Relaxed structures: Na5CoSO2

Biaxial strain was applied to Na5CoSO2 in the (001) plane. Positive strain is tensile. The atoms and the rest of the lattice relaxed, so that the only stress is the imposed one.

Na5CoSO2 (P4/mmm), spin-polarized, relaxed in PBE (VASP):
{"group": "P4/mmm", "cell": {"a": 4.63, "c": 8.03}, "sites": [["Co", "1a", 0, 0, 0], ["Na", "1b", 0, 0, 0.5], ["Na", "4i", 0, 0.5, 0.2498], ["O", "2g", 0, 0, 0.2178], ["S", "1d", 0.5, 0.5, 0.5]]}

Na5CoSO2 (P4/mmm), -0.5% biaxial strain in the (001) plane, spin-polarized, relaxed in PBE (VASP):
{"group": "P4/mmm", "cell": {"a": 4.606, "c": 8.047}, "sites": [["Co", "1a", 0, 0, 0], ["Na", "1b", 0, 0, 0.5], ["Na", "4i", 0, 0.5, 0.2499], ["O", "2g", 0, 0, 0.2174], ["S", "1d", 0.5, 0.5, 0.5]]}

Na5CoSO2 (P4/mmm), -1% biaxial strain in the (001) plane, spin-polarized, relaxed in PBE (VASP):
{"group": "P4/mmm", "cell": {"a": 4.583, "c": 8.066}, "sites": [["Co", "1a", 0, 0, 0], ["Na", "1b", 0, 0, 0.5], ["Na", "4i", 0, 0.5, 0.25], ["O", "2g", 0, 0, 0.217], ["S", "1d", 0.5, 0.5, 0.5]]}

Na5CoSO2 (P4/mmm), -1.5% biaxial strain in the (001) plane, spin-polarized, relaxed in PBE (VASP):
{"group": "P4/mmm", "cell": {"a": 4.56, "c": 8.085}, "sites": [["Co", "1a", 0, 0, 0], ["Na", "1b", 0, 0, 0.5], ["Na", "4i", 0, 0.5, 0.2501], ["O", "2g", 0, 0, 0.2166], ["S", "1d", 0.5, 0.5, 0.5]]}

Na5CoSO2 (P4/mmm), -1.5% biaxial strain in the (001) plane, other dimensions held, spin-polarized, relaxed in PBE (VASP):
{"group": "P4/mmm", "cell": {"a": 4.56, "c": 8.03}, "sites": [["Co", "1a", 0, 0, 0], ["Na", "1b", 0, 0, 0.5], ["Na", "4i", 0, 0.5, 0.2503], ["O", "2g", 0, 0, 0.2176], ["S", "1d", 0.5, 0.5, 0.5]]}
